MgCd4S3Se2 (Cm)

MgCd4S3Se2 was built from MgPb4S3Se2 (Cm; itself made from PbS by substitution) by replacing Pb by Cd.

How was it computed?
The geometry is from PBE (VASP, 450 eV cutoff) under symmetry constraints. Single-point runs followed with the hybrid PBE0@PBE (GPAW) and LDA (GPAW). Values from the machine-learned potential SevenNet-0 follow a separate relaxation.

Computing times, on virtual CPUs of a shared server
Method | k-points | One run
PBE (VASP) | 6×6×6 | not given
LDA (GPAW) | 6×6×6 | 3.4 min on 6 CPUs
PBE0@PBE (GPAW) | 4×4×4 | 16 min on 8 CPUs
SevenNet-0 | n/a | under 1 s on 1 CPU
One run is the wall time to compute the 10-atom cell from scratch, at fixed geometry with those k-points, plus any analysis of its bands, orbitals and charges, which differs between methods.

The formation energy's elemental references include the S8 molecule.

Where are the atoms?
data_MgCd4S3Se2
_symmetry_space_group_name_H-M 'Cm'
_symmetry_Int_Tables_number 8
_cell_length_a 13.048
_cell_length_b 3.927
_cell_length_c 9.635
_cell_angle_alpha 90
_cell_angle_beta 119.67
_cell_angle_gamma 90
loop_
_atom_site_label
_atom_site_fract_x
_atom_site_fract_y
_atom_site_fract_z
Mg1 0.4055 0 0.5944
S1 0.2053 0 0.3048
S2 0.9949 0 0.5076
S3 0.5947 0 0.8915
Se1 0.8011 0 0.6926
Se2 0.402 0 0.1041
Cd1 0.0104 0 0.0043
Cd2 0.5982 0 0.4035
Cd3 0.194 0 0.7936
Cd4 0.7939 0 0.2035

Mg has 4 S at 2.62 to 2.72 and 2 Se at 2.81 Å.

What does the calculation predict?
Band gap (eV): PBE gives 0.14, PBE0@PBE gives 1.58, LDA gives 0.00
Formation energy (eV/atom): PBE gives −0.646, SevenNet-0 gives −0.651
Volume per atom (Å³): PBE gives 21.45, SevenNet-0 gives 21.53
Bulk modulus (GPa): SevenNet-0 gives 64

The PBE gap is so narrow that the bands may be crossed or inverted. Local-orbital LDA in the program SIESTA disagrees on the volume per atom, giving 19.74 Å³.

What is known of its stability?
At 0 K, SevenNet-0 finds no imaginary vibration in a supercell of 40 atoms.